Relaxed structures: Cu2ZnSnSe4

In Cu2ZnSnSe4, every Sn atom was replaced by Si, Ge or Pb. Each began in the structure of Cu2ZnSnSe4, and the atoms and the lattice relaxed within its symmetry.

Cu2ZnSiSe4 (I-42m), relaxed in r2SCAN:
{"group": "I-42m", "cell": {"a": 5.522, "c": 11.083}, "sites": [["Cu", "4d", 0, 0.5, 0.25], ["Se", "8i", 0.2367, 0.2367, 0.3748], ["Si", "2b", 0, 0, 0.5], ["Zn", "2a", 0, 0, 0]]}

Cu2ZnGeSe4 (I-42m), held on the lattice of Cu2ZnSnSe4, relaxed in r2SCAN:
{"group": "I-42m", "cell": {"a": 5.69, "c": 11.419}, "sites": [["Cu", "4d", 0, 0.5, 0.25], ["Ge", "2b", 0, 0, 0.5], ["Se", "8i", 0.2441, 0.2441, 0.3713], ["Zn", "2a", 0, 0, 0]]}

Cu2ZnGeSe4 (I-42m), held on the lattice of Cu2ZnSnSe4, relaxed in PBEsol:
{"group": "I-42m", "cell": {"a": 5.661, "c": 11.309}, "sites": [["Cu", "4d", 0, 0.5, 0.25], ["Ge", "2b", 0, 0, 0.5], ["Se", "8i", 0.246, 0.246, 0.3692], ["Zn", "2a", 0, 0, 0]]}
